Computed properties of LaScPtFeZn4 (Amm2)

This crystal was derived from La2PtNiZn4 (Amm2) by replacing 50% of the La by Sc in an ordered pattern, then replacing Ni by Fe.

The geometry is from r2SCAN (our DFT code, 500 eV cutoff) under symmetry constraints. Values from the hybrid HSE06 (our DFT code), PBEsol (our DFT code) and the machine-learned potential PET-OMat-S follow a separate relaxation.

Computing times, on virtual CPUs of a shared AMD EPYC server
Method | k-points | One run
r2SCAN (our DFT code) | 5×10×10 | 2.9 min on 2 CPUs
r2SCAN (VASP) | 5×10×10 | not given
PBEsol (our DFT code) | 5×10×10 | 84 s on 2 CPUs
r2SCAN+rVV10 (our DFT code) | 5×10×10 | 2 min on 2 CPUs
HSE06 (our DFT code) | 4×8×8 | 1.8 min on 12 CPUs
PET-OMat-S | n/a | under 1 s on 1 CPU
One run is the wall time to compute the 8-atom cell from scratch, at fixed geometry with those k-points, plus any analysis of its bands, orbitals and charges, which differs between methods.

r2SCAN tends to overstate a metal's moments. HSE06 tends to make a metal's bands too wide and its moments too large, so a GGA is often nearer to measurement. The density of states is a broadened average over interpolated bands, and can be 20% or more from the value at the Fermi level itself. Bulk LaScPtFeZn4 was computed with parallel spins. At its relaxed geometry under PBEsol, the lower of two antiparallel starts ends about 25 meV per magnetic atom higher, and no other order was tried. That test may not hold for r2SCAN, which finds much larger moments.

The crystal is orthorhombic (Amm2). Its primitive cell in POSCAR format:
LaScPtFeZn4
1.0
7.3258 0 0
0 2.049 4.8609
0 -2.049 4.8609
Fe Zn Sc La Pt
1 4 1 1 1
Direct
0 0.2695 0.2695
0.1778 0.6996 0.6996
0.8222 0.6996 0.6996
0.2838 0.4194 0.4194
0.7162 0.4194 0.4194
0 0.985 0.985
0.5 0.1314 0.1314
0.5 0.8461 0.8461

Property | r2SCAN | HSE06 | PBEsol | PET-OMat-S
Formation energy (eV/atom) | −0.357 | n/a | −0.326 | −0.354
Spin moment per atom (μB) | 0.26 | 0.34 | 0.21 | n/a
Volume per atom (Å³) | 18.24 | n/a | 17.62 | 18.49
Bulk modulus (GPa) | n/a | n/a | n/a | 69
Density of states at E_F (states/eV per atom) | 0.59 | 0.40 | 0.68 | n/a

It has no band gap in r2SCAN. It has none in HSE06 either.

At 0 K, PET-OMat-S finds no imaginary vibration in a supercell of 64 atoms.